Crystal record: Ta6Al7 (R-3m)

The starting structure is a calculated one from the Open Quantum Materials Database.

How was it computed?
We optimised the atoms and lattice with plane-wave r2SCAN, keeping the symmetry. We then ran the hybrid HSE06 on the result. For comparison we relaxed it with PBEsol and the machine-learned potential PET-OMat-S.

Computing times, on virtual CPUs of a shared AMD EPYC server
Method | k-points | One run
r2SCAN | 7×7×7 | 55 s on 2 CPUs
PBEsol | 7×7×7 | 42 s on 1 CPU
HSE06 | 7×7×7 | 2.2 min on 8 CPUs
HISS | 7×7×7 | 2.3 min on 8 CPUs
PET-OMat-S | n/a | under 1 s on 1 CPU
One run is the wall time to compute the 13-atom cell from scratch, at fixed geometry with those k-points, plus any analysis of its bands, orbitals and charges, which differs between methods.

HSE06 tends to make a metal's bands too wide and its moments too large, so a GGA is often nearer to measurement. The density of states is a broadened average over interpolated bands, and can be 20% or more from the value at the Fermi level itself.

Where are the atoms?
The crystal is trigonal, R-3m (No. 166, hexagonal axes), with a = 5.114 Å, c = 27.645 Å. Its sites are Al 3a (0, 0, 0), 18h (0.3374, 0.1687, 0.0781); Ta 6c (0, 0, 0.1659), 6c (0, 0, 0.3519), 6c (0, 0, 0.4539).

What is known of its stability?
At 0 K, PBEsol finds no imaginary vibration at the zone centre.

What does the calculation predict?
Property | Method and value
Formation energy (eV/atom) | r2SCAN gives −0.306, PBEsol gives −0.239, PET-OMat-S gives −0.249
Volume per atom (Å³) | r2SCAN gives 16.06, PBEsol gives 15.89, PET-OMat-S gives 16.31
Bulk modulus (GPa) | PBEsol gives 168, PET-OMat-S gives 153
Density of states within 0.4 eV of E_F (states/eV per atom) | r2SCAN gives 0.57, HSE06 gives 0.50, PBEsol gives 0.59
Shear modulus (GPa) | PBEsol gives 99, PET-OMat-S gives 85
Debye temperature from elasticity (K) | PBEsol gives 409, PET-OMat-S gives 382

It has no band gap in r2SCAN, and the states at the Fermi level are mainly Ta d. It has none in HSE06 or HISS either. The force field EAM disagrees on the shear modulus, giving 34 GPa.